Relaxed structures: Ta2NbGe6

In Ta2NbGe6, every Ge atom was replaced by Al or Si. Each began in the structure of Ta2NbGe6, and the atoms and the lattice relaxed within its symmetry.

Ta2NbGe6 (C222), relaxed in LDA (VASP):
{"group": "C222", "cell": {"a": 4.912, "b": 8.507, "c": 6.696}, "sites": [["Ge", "4g", 0, 0.1642, 0], ["Ge", "8l", 0.2462, 0.0814, 0.6671], ["Nb", "2b", 0, 0.5, 0], ["Ta", "4k", 0.25, 0.25, 0.3344]]}

Ta2NbGe6 (C222), relaxed in rSCAN (VASP):
{"group": "C222", "cell": {"a": 4.981, "b": 8.624, "c": 6.757}, "sites": [["Ge", "4g", 0, 0.1642, 0], ["Ge", "8l", 0.2455, 0.0812, 0.6667], ["Nb", "2b", 0, 0.5, 0], ["Ta", "4k", 0.25, 0.25, 0.3347]]}

Ta2NbAl6 (C222), unstable to distortion according to a learned potential, relaxed in PBE (GPAW):
{"group": "C222", "cell": {"a": 4.996, "b": 8.745, "c": 6.982}, "sites": [["Al", "4g", 0, 0.1747, 0], ["Al", "8l", 0.2416, 0.4145, 0.6687], ["Nb", "2b", 0, 0.5, 0], ["Ta", "4k", 0.25, 0.25, 0.3376]]}

Ta2NbAl6 (C222), unstable to distortion according to a learned potential, relaxed in LDA (VASP):
{"group": "C222", "cell": {"a": 4.916, "b": 8.609, "c": 6.896}, "sites": [["Al", "4g", 0, 0.1748, 0], ["Al", "8l", 0.2414, 0.4145, 0.6684], ["Nb", "2b", 0, 0.5, 0], ["Ta", "4k", 0.25, 0.25, 0.3374]]}

Ta2NbAl6 (C222), unstable to distortion according to a learned potential, relaxed in rSCAN (VASP):
{"group": "C222", "cell": {"a": 4.972, "b": 8.716, "c": 6.929}, "sites": [["Al", "4g", 0, 0.1751, 0], ["Al", "8l", 0.2418, 0.4143, 0.6684], ["Nb", "2b", 0, 0.5, 0], ["Ta", "4k", 0.25, 0.25, 0.338]]}

Ta2NbSi6 (C222), relaxed in LDA (VASP):
{"group": "C222", "cell": {"a": 4.748, "b": 8.227, "c": 6.531}, "sites": [["Nb", "2b", 0, 0.5, 0], ["Si", "4g", 0, 0.1596, 0], ["Si", "8l", 0.2394, 0.0793, 0.6671], ["Ta", "4k", 0.25, 0.25, 0.3344]]}

Ta2NbSi6 (C222), relaxed in rSCAN (VASP):
{"group": "C222", "cell": {"a": 4.793, "b": 8.301, "c": 6.563}, "sites": [["Nb", "2b", 0, 0.5, 0], ["Si", "4g", 0, 0.1588, 0], ["Si", "8l", 0.2374, 0.0788, 0.6668], ["Ta", "4k", 0.25, 0.25, 0.3346]]}

Ta2NbSi6 (C222), held on the lattice of Ta2NbGe6, relaxed in PBE (GPAW):
{"group": "C222", "cell": {"a": 5.004, "b": 8.666, "c": 6.807}, "sites": [["Nb", "2b", 0, 0.5, 0], ["Si", "4g", 0, 0.1595, 0], ["Si", "8l", 0.2392, 0.079, 0.667], ["Ta", "4k", 0.25, 0.25, 0.3347]]}

Ta2NbSi6 (C222), held on the lattice of Ta2NbGe6, relaxed in LDA (VASP):
{"group": "C222", "cell": {"a": 4.914, "b": 8.509, "c": 6.693}, "sites": [["Nb", "2b", 0, 0.5, 0], ["Si", "4g", 0, 0.1597, 0], ["Si", "8l", 0.2395, 0.0792, 0.6669], ["Ta", "4k", 0.25, 0.25, 0.3345]]}

Ta2NbSi6 (C222), held on the lattice of Ta2NbGe6, relaxed in rSCAN (VASP):
{"group": "C222", "cell": {"a": 4.981, "b": 8.624, "c": 6.758}, "sites": [["Nb", "2b", 0, 0.5, 0], ["Si", "4g", 0, 0.1588, 0], ["Si", "8l", 0.2373, 0.0786, 0.6665], ["Ta", "4k", 0.25, 0.25, 0.3349]]}
